Relaxed structures: LuSi

In LuSi, every Lu atom was replaced by Y or Zr. Each began in the structure of LuSi, and the atoms and the lattice relaxed within its symmetry.

LuSi (Cmcm), relaxed in optB88-vdW (VASP):
{"group": "Cmcm", "cell": {"a": 4.149, "b": 10.254, "c": 3.758}, "sites": [["Lu", "4c", 0, 0.1406, 0.25], ["Si", "4c", 0, 0.4195, 0.25]]}

LuSi (Cmcm), relaxed in vdW-DF2 (VASP):
{"group": "Cmcm", "cell": {"a": 4.233, "b": 10.434, "c": 3.822}, "sites": [["Lu", "4c", 0, 0.1404, 0.25], ["Si", "4c", 0, 0.4189, 0.25]]}

ZrSi (Cmcm), relaxed in optB88-vdW (VASP):
{"group": "Cmcm", "cell": {"a": 3.787, "b": 9.97, "c": 3.769}, "sites": [["Si", "4c", 0, 0.4203, 0.25], ["Zr", "4c", 0, 0.1453, 0.25]]}

YSi (Cmcm), held on the lattice of LuSi, relaxed in r2SCAN (our DFT code):
{"group": "Cmcm", "cell": {"a": 4.136, "b": 10.232, "c": 3.749}, "sites": [["Si", "4c", 0, 0.4244, 0.25], ["Y", "4c", 0, 0.1414, 0.25]]}

YSi (Cmcm), held on the lattice of LuSi, relaxed in PBEsol (our DFT code):
{"group": "Cmcm", "cell": {"a": 4.098, "b": 10.155, "c": 3.722}, "sites": [["Si", "4c", 0, 0.4237, 0.25], ["Y", "4c", 0, 0.1414, 0.25]]}

YSi (Cmcm), held on the lattice of LuSi, relaxed in HSE06 (our DFT code):
{"group": "Cmcm", "cell": {"a": 4.163, "b": 10.3, "c": 3.748}, "sites": [["Si", "4c", 0, 0.4242, 0.25], ["Y", "4c", 0, 0.1413, 0.25]]}

YSi (Cmcm), held on the lattice of LuSi, relaxed in HISS (our DFT code):
{"group": "Cmcm", "cell": {"a": 4.155, "b": 10.268, "c": 3.735}, "sites": [["Si", "4c", 0, 0.4246, 0.25], ["Y", "4c", 0, 0.1414, 0.25]]}
